Magnetic moments of WNiP8 (P-31c)

The starting structure is Materials Project mp-1209791.

VASP relaxed the atoms and the lattice in PBE, with PBE PAW potentials (P, Ni_pv, W_sv), a 520 eV cutoff, Gaussian smearing of 0.1 eV and 5×5×3 k-points along the computed cell's own vectors. The spins are collinear and spin–orbit coupling is left out, so no moment has an orbital part. An atom's moment is the part within a sphere round it, so the atoms' moments needn't add up to the cell's.

Computing times, on virtual CPUs of a shared server
Method | k-points | Work | Runs | Total CPU time
PBE (VASP) | 5×5×3 | 1 cell of 20 atoms, relaxed | 3 | 30 min
A total includes any relaxation, mostly from another method's geometry, and further runs for band edges, spin states, other properties or references, whose cells and meshes can differ.

The PBE formation energy is against the pure elements, each relaxed by the same method, and has no fitted corrections. In a test on known compounds, such values lay typically 0.05 eV per atom from measured enthalpies, and over 0.18 in one case of ten. It doesn't show whether the crystal is stable against other compounds.

The crystal is trigonal (P-31c). Its 20-atom cell in extended XYZ format, in Å:
20
Lattice="6.2447 0 0 -3.1223 5.4081 0 0 0 8.7835" pbc="T T T"
P 3.122 1.803 4.712
P 0 3.605 4.071
P 3.122 1.803 8.463
P 0 3.605 0.32
P 4.383 0.239 5.738
P -1.261 5.169 3.045
P 3.846 3.676 5.738
P 2.399 3.676 7.437
P -0.724 1.732 3.045
P 0.724 1.732 1.346
P 1.138 1.493 5.738
P 5.107 1.493 7.437
P 1.984 3.916 3.045
P -1.984 3.916 1.346
P 1.862 0.239 7.437
P 1.261 5.169 1.346
Ni 0 0 4.392
Ni 0 0 0
W 0 3.605 6.588
W 3.122 1.803 2.196

Spin moments in μB, in the same order of atoms:
PBE: 0.00 0.00 0.00 0.00 0.00 0.00 0.00 0.00 0.00 0.00 0.00 0.00 0.00 0.00 0.00 0.00 0.00 0.00 0.00 0.00

Net spin moment of the 20-atom cell: PBE gives 0.00 μB
Formation energy: PBE gives −0.260 eV/atom
Volume: PBE gives 14.83 Å³ per atom

In PBE the state given has no atom with a moment of 0.1 μB or more, and no gap or one of under 0.1 eV. Its spins started with sizes of 1.5 μB on Ni. The crystal was first relaxed from a start with parallel spins, and one other pattern of signs was then tried at that geometry. That ended with much the same moments as the first. An order that wasn't tried may lie lower. The relaxation kept the symmetry of the atoms and their starting spins. Any distortions of under 0.02 Å were then averaged out.